Crystal record: V4Rh (I4/m)

V4Rh was built from Ta4Rh (I4/m) by replacing Ta by V.

The geometry is from r2SCAN (500 eV cutoff) under symmetry constraints. Values from the hybrid HSE06, PBEsol and the machine-learned potential SevenNet-l3i5 follow a separate relaxation.

Computing times, on virtual CPUs of a shared AMD EPYC server
Method | k-points | One run
r2SCAN | 12×12×12 | 65 s on 1 CPU
PBEsol | 12×12×12 | 50 s on 1 CPU
r2SCAN+SOC | 12×12×12 | 90 s on 2 CPUs
HSE06 | 10×10×10 | 34 s on 8 CPUs
SevenNet-l3i5 | n/a | under 1 s on 1 CPU
One run is the wall time to compute the 5-atom cell from scratch, at fixed geometry with those k-points, plus any analysis of its bands, orbitals and charges, which differs between methods.

HSE06 tends to make a metal's bands too wide and its moments too large, so a GGA is often nearer to measurement. The density of states is a broadened average over interpolated bands, and can be 20% or more from the value at the Fermi level itself.

The crystal is tetragonal (I4/m). Its primitive cell in extended XYZ format, in Å:
5
Lattice="-3.321 3.321 1.4929 3.321 -3.321 1.4929 3.321 3.321 -1.4929" pbc="T T T"
Rh 0 0 0
V 2.638 1.291 0
V 0.683 2.03 1.493
V 1.291 4.004 0
V 2.03 -0.683 1.493

At 0 K, r2SCAN finds no imaginary vibration at the zone centre.

Property | Method and value
Formation energy (eV/atom) | r2SCAN gives −0.300, HSE06 gives −0.371, PBEsol gives −0.274, SevenNet-l3i5 gives −0.168
Volume per atom (Å³) | r2SCAN gives 13.17, HSE06 gives 12.96, PBEsol gives 12.92, SevenNet-l3i5 gives 13.60
Bulk modulus (GPa) | PBEsol gives 226, SevenNet-l3i5 gives 175
Density of states at E_F (states/eV per atom) | r2SCAN gives 0.70, HSE06 gives 0.48, PBEsol gives 0.73
Shear modulus (GPa) | PBEsol gives 91, SevenNet-l3i5 gives 39
Debye temperature from elasticity (K) | PBEsol gives 482, SevenNet-l3i5 gives 321
Highest phonon at Γ (cm⁻¹) | r2SCAN gives 314, HSE06 gives 326, PBEsol gives 313, SevenNet-l3i5 gives 214

It has no band gap in r2SCAN, and the states at the Fermi level are mainly V d. It has none in HSE06 either.